Relaxed structures: SnGe4Se3Te2

In SnGe4Se3Te2, a fraction x of the Se atoms was replaced by S. Every composition used one cell of 20 atoms with 6 of these sites, and the atoms and the lattice relaxed.

SnGe4Se3Te2 (I4mm), relaxed in PBEsol:
{"group": "I4mm", "cell": {"a": 4.095, "c": 29.472}, "sites": [["Ge", "2a", 0, 0, 0.1985], ["Ge", "2a", 0, 0, 0.5931], ["Ge", "2a", 0, 0, 0.7881], ["Ge", "2a", 0, 0, 0.9982], ["Se", "2a", 0, 0, 0.5049], ["Se", "2a", 0, 0, 0.7012], ["Se", "2a", 0, 0, 0.9099], ["Sn", "2a", 0, 0, 0.4026], ["Te", "2a", 0, 0, 0.1034], ["Te", "2a", 0, 0, 0.3003]]}

Sn2Ge8Se5STe4 (Amm2), unstable to distortion according to a learned potential, relaxed in PBEsol:
{"group": "Amm2", "cell": {"a": 5.77, "b": 5.769, "c": 29.459}, "sites": [["Ge", "2a", 0, 0, 0.0015], ["Ge", "2a", 0, 0, 0.2121], ["Ge", "2a", 0, 0, 0.4069], ["Ge", "2a", 0, 0, 0.8012], ["Ge", "2b", 0.5, 0, 0.3021], ["Ge", "2b", 0.5, 0, 0.505], ["Ge", "2b", 0.5, 0, 0.7124], ["Ge", "2b", 0.5, 0, 0.9069], ["S", "2b", 0.5, 0, 0.5878], ["Se", "2a", 0, 0, 0.0897], ["Se", "2a", 0, 0, 0.2992], ["Se", "2a", 0, 0, 0.4954], ["Se", "2b", 0.5, 0, 0.7992], ["Se", "2b", 0.5, 0, 0.9953], ["Sn", "2a", 0, 0, 0.5965], ["Sn", "2b", 0.5, 0, 0.0967], ["Te", "2a", 0, 0, 0.6994], ["Te", "2a", 0, 0, 0.8965], ["Te", "2b", 0.5, 0, 0.1993], ["Te", "2b", 0.5, 0, 0.3968]]}

Sn2Ge8Se3S3Te4 (Amm2), unstable to distortion according to a learned potential, relaxed in PBEsol:
{"group": "Amm2", "cell": {"a": 5.736, "b": 5.737, "c": 29.313}, "sites": [["Ge", "2a", 0, 0, 0.1992], ["Ge", "2a", 0, 0, 0.5945], ["Ge", "2a", 0, 0, 0.7842], ["Ge", "2a", 0, 0, 0.9992], ["Ge", "2b", 0.5, 0, 0.088], ["Ge", "2b", 0.5, 0, 0.2881], ["Ge", "2b", 0.5, 0, 0.4959], ["Ge", "2b", 0.5, 0, 0.6988], ["S", "2a", 0, 0, 0.7018], ["S", "2b", 0.5, 0, 0.004], ["S", "2b", 0.5, 0, 0.4127], ["Se", "2a", 0, 0, 0.5053], ["Se", "2a", 0, 0, 0.9107], ["Se", "2b", 0.5, 0, 0.2009], ["Sn", "2a", 0, 0, 0.4034], ["Sn", "2b", 0.5, 0, 0.9051], ["Te", "2a", 0, 0, 0.1034], ["Te", "2a", 0, 0, 0.3002], ["Te", "2b", 0.5, 0, 0.6032], ["Te", "2b", 0.5, 0, 0.8013]]}

Sn2Ge8SeS5Te4 (Amm2), unstable to distortion according to a learned potential, relaxed in PBEsol:
{"group": "Amm2", "cell": {"a": 5.693, "b": 5.694, "c": 29.304}, "sites": [["Ge", "2a", 0, 0, 0.199], ["Ge", "2a", 0, 0, 0.5946], ["Ge", "2a", 0, 0, 0.7839], ["Ge", "2a", 0, 0, 0.9966], ["Ge", "2b", 0.5, 0, 0.0882], ["Ge", "2b", 0.5, 0, 0.2843], ["Ge", "2b", 0.5, 0, 0.4967], ["Ge", "2b", 0.5, 0, 0.6993], ["S", "2a", 0, 0, 0.7013], ["S", "2a", 0, 0, 0.9134], ["S", "2b", 0.5, 0, 0.0038], ["S", "2b", 0.5, 0, 0.2021], ["S", "2b", 0.5, 0, 0.4135], ["Se", "2a", 0, 0, 0.5051], ["Sn", "2a", 0, 0, 0.4041], ["Sn", "2b", 0.5, 0, 0.9058], ["Te", "2a", 0, 0, 0.1033], ["Te", "2a", 0, 0, 0.3001], ["Te", "2b", 0.5, 0, 0.6036], ["Te", "2b", 0.5, 0, 0.8012]]}

SnGe4S3Te2 (I4mm), relaxed in r2SCAN:
{"group": "I4mm", "cell": {"a": 4.068, "c": 29.638}, "sites": [["Ge", "2a", 0, 0, 0.1985], ["Ge", "2a", 0, 0, 0.5873], ["Ge", "2a", 0, 0, 0.785], ["Ge", "2a", 0, 0, 0.9958], ["S", "2a", 0, 0, 0.5045], ["S", "2a", 0, 0, 0.7043], ["S", "2a", 0, 0, 0.9148], ["Sn", "2a", 0, 0, 0.4042], ["Te", "2a", 0, 0, 0.104], ["Te", "2a", 0, 0, 0.3017]]}

SnGe4S3Te2 (I4mm), relaxed in PBEsol:
{"group": "I4mm", "cell": {"a": 4.013, "c": 29.217}, "sites": [["Ge", "2a", 0, 0, 0.1996], ["Ge", "2a", 0, 0, 0.5888], ["Ge", "2a", 0, 0, 0.7846], ["Ge", "2a", 0, 0, 0.9971], ["S", "2a", 0, 0, 0.5041], ["S", "2a", 0, 0, 0.7021], ["S", "2a", 0, 0, 0.9137], ["Sn", "2a", 0, 0, 0.4057], ["Te", "2a", 0, 0, 0.1033], ["Te", "2a", 0, 0, 0.3011]]}
